Relaxed structures: SrCu2O2

In SrCu2O2, one Sr atom in 6 was replaced by Ca, Rb or In. All runs used one cell of 30 atoms, in which the atoms and the lattice relaxed.

SrCu2O2 (I41/amd), relaxed in r2SCAN+rVV10:
{"group": "I4_1/amd", "origin": 2, "cell": {"a": 5.411, "c": 9.798}, "sites": [["Cu", "8d", 0, 0, 0.5], ["O", "8e", 0, 0.25, 0.1241], ["Sr", "4a", 0, 0.25, 0.875]]}

Ca substituting for Sr in SrCu2O2 (I41/amd), 1 in 6, relaxed in r2SCAN:
{"group": "F222", "cell": {"a": 7.665, "b": 9.739, "c": 23.036}, "sites": [["Ca", "4d", 0.25, 0.25, 0.75], ["Cu", "16k", 0.1213, 0.1165, 0.2096], ["Cu", "16k", 0.1256, 0.1256, 0.5421], ["Cu", "16k", 0.1273, 0.1253, 0.8729], ["O", "8f", 0, 0.2497, 0], ["O", "8i", 0.25, 0.0116, 0.75], ["O", "16k", 0.0065, 0.2486, 0.8282], ["O", "16k", 0.249, 0.0003, 0.0837], ["Sr", "4a", 0, 0, 0], ["Sr", "8g", 0, 0, 0.3322], ["Sr", "8h", 0.25, 0.25, 0.0849]]}

Ca substituting for Sr in SrCu2O2 (I41/amd), 1 in 6, relaxed in PBEsol:
{"group": "F222", "cell": {"a": 7.609, "b": 9.681, "c": 22.867}, "sites": [["Ca", "4c", 0.25, 0.25, 0.25], ["Cu", "16k", 0.1209, 0.1156, 0.7094], ["Cu", "16k", 0.1256, 0.1257, 0.0421], ["Cu", "16k", 0.1274, 0.1257, 0.373], ["O", "8f", 0, 0.2487, 0.5], ["O", "8i", 0.25, 0.0127, 0.25], ["O", "16k", 0.0057, 0.2495, 0.3283], ["O", "16k", 0.2489, 0.0012, 0.5837], ["Sr", "4b", 0, 0, 0.5], ["Sr", "8g", 0, 0, 0.1677], ["Sr", "8h", 0.25, 0.25, 0.585]]}

Ca substituting for Sr in SrCu2O2 (I41/amd), 1 in 6, relaxed in r2SCAN+rVV10:
{"group": "F222", "cell": {"a": 7.597, "b": 9.743, "c": 22.83}, "sites": [["Ca", "4c", 0.25, 0.25, 0.25], ["Cu", "16k", 0.1213, 0.1164, 0.7096], ["Cu", "16k", 0.1257, 0.1258, 0.0421], ["Cu", "16k", 0.1273, 0.1256, 0.373], ["O", "8f", 0, 0.2486, 0.5], ["O", "8i", 0.25, 0.0127, 0.25], ["O", "16k", 0.0062, 0.2496, 0.3281], ["O", "16k", 0.249, 0.0012, 0.5837], ["Sr", "4b", 0, 0, 0.5], ["Sr", "8g", 0, 0, 0.1675], ["Sr", "8h", 0.25, 0.25, 0.5852]]}

Ca substituting for Sr in SrCu2O2 (I41/amd), 1 in 6, relaxed in HISS:
{"group": "F222", "cell": {"a": 7.684, "b": 9.729, "c": 23.097}, "sites": [["Ca", "4c", 0.25, 0.25, 0.25], ["Cu", "16k", 0.122, 0.1188, 0.7098], ["Cu", "16k", 0.1249, 0.1241, 0.0419], ["Cu", "16k", 0.1272, 0.1247, 0.373], ["O", "8f", 0, 0.2496, 0], ["O", "8i", 0.25, 0.01, 0.25], ["O", "16k", 0.0072, 0.2489, 0.3286], ["O", "16k", 0.2489, 0.0007, 0.5837], ["Sr", "4b", 0, 0, 0.5], ["Sr", "8g", 0, 0, 0.1681], ["Sr", "8h", 0.25, 0.25, 0.5845]]}

Rb substituting for Sr in SrCu2O2 (I41/amd), 1 in 6, spin-polarized, relaxed in r2SCAN:
{"group": "F222", "cell": {"a": 7.824, "b": 9.807, "c": 23.422}, "sites": [["Cu", "16k", 0.1218, 0.1303, 0.3785], ["Cu", "16k", 0.1228, 0.1219, 0.0421], ["Cu", "16k", 0.1351, 0.1523, 0.7063], ["O", "8f", 0, 0.2468, 0], ["O", "8i", 0.25, 0.029, 0.75], ["O", "16k", 0.0158, 0.2445, 0.8443], ["O", "16k", 0.2492, 0.0022, 0.4158], ["Rb", "4c", 0.25, 0.25, 0.25], ["Sr", "4b", 0, 0, 0.5], ["Sr", "8g", 0, 0, 0.17], ["Sr", "8h", 0.25, 0.25, 0.5786]]}

Rb substituting for Sr in SrCu2O2 (I41/amd), 1 in 6, spin-polarized, relaxed in PBEsol:
{"group": "F222", "cell": {"a": 7.761, "b": 9.749, "c": 23.239}, "sites": [["Cu", "16k", 0.1221, 0.1207, 0.5419], ["Cu", "16k", 0.1226, 0.1308, 0.8788], ["Cu", "16k", 0.1348, 0.152, 0.2063], ["O", "8f", 0, 0.2475, 0.5], ["O", "8i", 0.25, 0.0274, 0.25], ["O", "16k", 0.0146, 0.2434, 0.3444], ["O", "16k", 0.2489, 0.0008, 0.916], ["Rb", "4d", 0.25, 0.25, 0.75], ["Sr", "4a", 0, 0, 0], ["Sr", "8g", 0, 0, 0.3291], ["Sr", "8h", 0.25, 0.25, 0.0788]]}

Rb substituting for Sr in SrCu2O2 (I41/amd), 1 in 6, spin-polarized, relaxed in r2SCAN+rVV10:
{"group": "F222", "cell": {"a": 7.753, "b": 9.803, "c": 23.212}, "sites": [["Cu", "16k", 0.1222, 0.1211, 0.0421], ["Cu", "16k", 0.1223, 0.1297, 0.3783], ["Cu", "16k", 0.1346, 0.1519, 0.7064], ["O", "8f", 0, 0.2476, 0], ["O", "8i", 0.25, 0.0276, 0.75], ["O", "16k", 0.0145, 0.2436, 0.8442], ["O", "16k", 0.2495, 0.0007, 0.4157], ["Rb", "4c", 0.25, 0.25, 0.25], ["Sr", "4b", 0, 0, 0.5], ["Sr", "8g", 0, 0, 0.1704], ["Sr", "8h", 0.25, 0.25, 0.5784]]}

Rb substituting for Sr in SrCu2O2 (I41/amd), 1 in 6, spin-polarized, relaxed in HISS:
{"group": "F222", "cell": {"a": 7.861, "b": 9.758, "c": 23.626}, "sites": [["Cu", "16k", 0.1194, 0.1276, 0.378], ["Cu", "16k", 0.124, 0.1247, 0.042], ["Cu", "16k", 0.1355, 0.1503, 0.7061], ["O", "8f", 0, 0.2481, 0], ["O", "8i", 0.25, 0.0306, 0.75], ["O", "16k", 0.0191, 0.2464, 0.8441], ["O", "16k", 0.2496, 0.0031, 0.0839], ["Rb", "4c", 0.25, 0.25, 0.25], ["Sr", "4b", 0, 0, 0.5], ["Sr", "8g", 0, 0, 0.1663], ["Sr", "8h", 0.25, 0.25, 0.5783]]}

In substituting for Sr in SrCu2O2 (I41/amd), 1 in 6, relaxed in r2SCAN:
{"group": "F222", "cell": {"a": 7.83, "b": 9.647, "c": 23.338}, "sites": [["Cu", "16k", 0.1234, 0.1239, 0.5424], ["Cu", "16k", 0.1237, 0.129, 0.8744], ["Cu", "16k", 0.126, 0.129, 0.2075], ["In", "4d", 0.25, 0.25, 0.75], ["O", "8f", 0, 0.2484, 0.5], ["O", "8i", 0.25, 0.0045, 0.25], ["O", "16k", 0.0227, 0.249, 0.341], ["O", "16k", 0.2487, 0.0034, 0.5855], ["Sr", "4a", 0, 0, 0], ["Sr", "8g", 0, 0, 0.3309], ["Sr", "8h", 0.25, 0.25, 0.0806]]}

In substituting for Sr in SrCu2O2 (I41/amd), 1 in 6, relaxed in PBEsol:
{"group": "F222", "cell": {"a": 7.756, "b": 9.601, "c": 23.13}, "sites": [["Cu", "16k", 0.1233, 0.1238, 0.5423], ["Cu", "16k", 0.1241, 0.1262, 0.2073], ["Cu", "16k", 0.1252, 0.1297, 0.8743], ["In", "4d", 0.25, 0.25, 0.75], ["O", "8f", 0, 0.2496, 0.5], ["O", "8i", 0.25, 0.0021, 0.25], ["O", "16k", 0.0218, 0.2482, 0.3404], ["O", "16k", 0.2485, 0.0022, 0.5855], ["Sr", "4a", 0, 0, 0], ["Sr", "8g", 0, 0, 0.3308], ["Sr", "8h", 0.25, 0.25, 0.0809]]}

In substituting for Sr in SrCu2O2 (I41/amd), 1 in 6, relaxed in r2SCAN+rVV10:
{"group": "F222", "cell": {"a": 7.754, "b": 9.652, "c": 23.069}, "sites": [["Cu", "16k", 0.1237, 0.1241, 0.0424], ["Cu", "16k", 0.1244, 0.1241, 0.7074], ["Cu", "16k", 0.1249, 0.1295, 0.374], ["In", "4c", 0.25, 0.25, 0.25], ["O", "8f", 0, 0.2496, 0], ["O", "8i", 0.25, 0.0008, 0.25], ["O", "16k", 0.0214, 0.2486, 0.8395], ["O", "16k", 0.249, 0.0022, 0.0855], ["Sr", "4b", 0, 0, 0.5], ["Sr", "8g", 0, 0, 0.1688], ["Sr", "8h", 0.25, 0.25, 0.5809]]}
